Crystal record: TaHfMo4 (P-3m1)

TaHfMo4 was built from TaNbMo4 (P-3m1) by replacing Nb by Hf.

The geometry is from r2SCAN (our DFT code, 500 eV cutoff) under symmetry constraints. Values from PBEsol (our DFT code) follow a separate relaxation.

Computing times, on virtual CPUs of a shared AMD EPYC server
Method | k-points | One run
r2SCAN (our DFT code) | 10×10×7 | 40 s on 1 CPU
PBEsol (our DFT code) | 10×10×7 | 28 s on 1 CPU
rSCAN (GPAW) | 10×10×7 | not given
HSE06 (our DFT code) | 8×8×6 | 42 s on 6 CPUs
One run is the wall time to compute the 6-atom cell from scratch, at fixed geometry with those k-points, plus any analysis of its bands, orbitals and charges, which differs between methods.

The plasma energy is the unscreened one, from the bands' slopes on the Fermi surface, which was sampled on a fine grid of its own, and not on the k-mesh. It is not the plasmon's energy, which is shifted by transitions between bands. Among metals that have been measured, Drude fits to optical data mostly come within 10% of such values for simple and noble metals. They are up to about 40% lower for transition metals and their compounds, and lower still for strongly correlated ones. The mean over directions is a root mean square. Spin-orbit coupling can matter with Hf and Ta: in tests on metals with 5d elements, it lowered the plasma energy by 5% typically and 17% at most. The resistivity is only the part that phonons cause in a perfect, ordered crystal, by the Boltzmann equation with harmonic phonons and no thermal expansion. In tests, half of 74 compounds measured 1.1 to 2 times r2SCAN's value, or 1.2 to 2.1 times PBEsol's, in part from their defects. A quarter measured more, carbides often several times as much, and a few about a third less than was computed. Spin-orbit coupling is left out, and can matter with Hf or Ta: in tests with Ta, W, Re, Ir and Pt, leaving it out put the resistivity 4 to 36% low. The mean over directions is the inverse of the mean conductivity, and is near a polycrystal's value.

data_TaHfMo4
_symmetry_space_group_name_H-M 'P-3m1'
_symmetry_Int_Tables_number 164
_cell_length_a 4.479
_cell_length_b 4.479
_cell_length_c 5.782
_cell_angle_alpha 90
_cell_angle_beta 90
_cell_angle_gamma 120
loop_
_atom_site_label
_atom_site_fract_x
_atom_site_fract_y
_atom_site_fract_z
Hf1 0 0 0.5
Mo1 0.3333 0.6667 0.1702
Mo2 0.6667 0.3333 0.321
Ta1 0 0 0

Formation energy (eV/atom): r2SCAN gives −0.040, PBEsol gives −0.050
Volume per atom (Å³): r2SCAN gives 16.74, PBEsol gives 16.36
Resistivity from phonons at 300 K (mean over directions), in μΩ cm: r2SCAN gives 10.33, PBEsol gives 8.68
Drude plasma energy (mean over directions), in eV: r2SCAN gives 6.39, PBEsol gives 6.70

It has no band gap in r2SCAN. It has none in HSE06 either.

At 0 K, r2SCAN finds no imaginary vibration in a supercell of 108 atoms.